Relaxed structures: CoMn

Biaxial strain was applied to CoMn in the (10-10) plane. Positive strain is tensile. The atoms and the rest of the lattice relaxed, so that the only stress is the imposed one.

CoMn (P3m1), -2.4% biaxial strain in the (10-10) plane, spin-polarized, relaxed in PBEsol (VASP):
{"group": "Cm", "cell": {"a": 4.309, "b": 2.385, "c": 7.694, "beta": 90.1}, "sites": [["Co", "2a", 0.1738, 0.5, 0.7495], ["Co", "2a", 0.4997, 0.5, 0.0018], ["Mn", "2a", 0.3268, 0, 0.2503], ["Mn", "2a", 0.4997, 0.5, 0.4984]]}

CoMn (P3m1), -1.2% biaxial strain in the (10-10) plane, spin-polarized, relaxed in PBEsol (VASP):
{"group": "Cm", "cell": {"a": 4.269, "b": 2.414, "c": 7.788, "beta": 90.06}, "sites": [["Co", "2a", 0.1702, 0.5, 0.7495], ["Co", "2a", 0.4998, 0.5, 0.0021], ["Mn", "2a", 0.3301, 0, 0.2507], ["Mn", "2a", 0.4998, 0.5, 0.4977]]}

CoMn (P3m1), +1.2% biaxial strain in the (10-10) plane, spin-polarized, relaxed in PBEsol (VASP):
{"group": "Cm", "cell": {"a": 4.197, "b": 2.473, "c": 7.977, "beta": 90.12}, "sites": [["Co", "2a", 0.3382, 0, 0.7497], ["Co", "2a", 0.4995, 0.5, 0.0019], ["Mn", "2a", 0.1628, 0.5, 0.2521], ["Mn", "2a", 0.4995, 0.5, 0.4963]]}

CoMn (P3m1), +2.4% biaxial strain in the (10-10) plane, spin-polarized, relaxed in PBEsol (VASP):
{"group": "Cm", "cell": {"a": 4.163, "b": 2.502, "c": 8.072, "beta": 90.22}, "sites": [["Co", "2a", 0.0007, 0, 0.9986], ["Co", "2a", 0.1564, 0.5, 0.2501], ["Mn", "2a", 0.0014, 0, 0.5046], ["Mn", "2a", 0.3415, 0, 0.7467]]}

CoMn (P3m1), +2.4% biaxial strain in the (10-10) plane, other dimensions held, spin-polarized, relaxed in PBEsol (VASP):
{"group": "Cm", "cell": {"a": 4.232, "b": 2.502, "c": 8.072, "beta": 90.0}, "sites": [["Co", "2a", 0.0002, 0, 0.9986], ["Co", "2a", 0.1605, 0.5, 0.2498], ["Mn", "2a", 0.0012, 0, 0.5055], ["Mn", "2a", 0.338, 0, 0.7461]]}
